Relaxed structures: Be5Sc

In Be5Sc, every Sc atom was replaced by Zn, Zr or Hf. Each began in the structure of Be5Sc, and the atoms and the lattice relaxed within its symmetry.

Be5Sc (P6/mmm), relaxed in PBE (VASP):
{"group": "P6/mmm", "cell": {"a": 4.522, "c": 3.523}, "sites": [["Be", "2c", "1/3", "2/3", 0], ["Be", "3g", 0, 0.5, 0.5], ["Sc", "1a", 0, 0, 0]]}

Be5Zn (P6/mmm), held on the lattice of Be5Sc, relaxed in PBE (VASP):
{"group": "P6/mmm", "cell": {"a": 4.522, "c": 3.523}, "sites": [["Be", "2c", "1/3", "2/3", 0], ["Be", "3g", 0, 0.5, 0.5], ["Zn", "1a", 0, 0, 0]]}
